Computed properties of InGa4AlAs2N4 (P1)

This crystal was modelled from InGa4AlN6 (P3; itself made from GaN by substitution) by replacing 33.3% of the N by As in an ordered pattern.

VASP relaxed the cell in r2SCAN, with PBE PAW potentials (N, Al, Ga_d, As, In_d), a 520 eV cutoff, Gaussian smearing of 0.02 eV. That geometry also served for the hybrid HSE06 (VASP). A copy was also relaxed with PBEsol (VASP).

Computing times, on virtual CPUs of a shared AMD EPYC server
Method | k-points | One run
r2SCAN (VASP) | 5×5×5 | not given
PBEsol (VASP) | 5×5×5 | not given
MS2 (GPAW) | 5×5×5 | 13 min on 8 CPUs
SCAN+rVV10 (VASP) | 5×5×5 | not given
HSE06 (VASP) | 3×3×3 | not given
One run is the wall time to compute the 12-atom cell from scratch, at fixed geometry with those k-points, plus any analysis of its bands, orbitals and charges, which differs between methods.

Method | Band gap (eV) | Formation energy (eV/atom) | Volume per atom (Å³) | Harmonic-mean electron mass (m_e)
r2SCAN | 1.24 | −0.508 | 14.87 | 0.146
HSE06 | 1.68 | n/a | n/a | n/a
PBEsol | 0.76 | −0.423 | 14.78 | 0.121

In r2SCAN the gap is indirect; the valence edge is mainly As p; the conduction edge is mainly Ga s and N s.

At 0 K, the machine-learned potential PET-MAD-S 1.6 finds no imaginary vibration at the zone centre. Its r2SCAN energy of mixing from InGa4AlN6 and InGa4AlAs6 in the P3 structure is +141 meV/atom.

The crystal is triclinic (P1). Its primitive cell in POSCAR format:
InGa4AlAs2N4
1.0
0.0363 2.9898 -5.3898
-0.0018 2.9622 5.374
5.5723 0.0322 -0.0205
N As Al Ga In
4 2 1 4 1
Direct
0.9583 0.6802 0.8777
0.0218 0.0005 0.3669
0.3311 0.2832 0.878
0.668 0.3527 0.3775
0.3227 0.6553 0.398
0.7056 0.0366 0.8797
0.0473 0.993 0.0236
0.947 0.6754 0.522
0.3395 0.2779 0.522
0.733 0.0648 0.4482
0.6576 0.3771 0.021
0.2681 0.6033 0.9356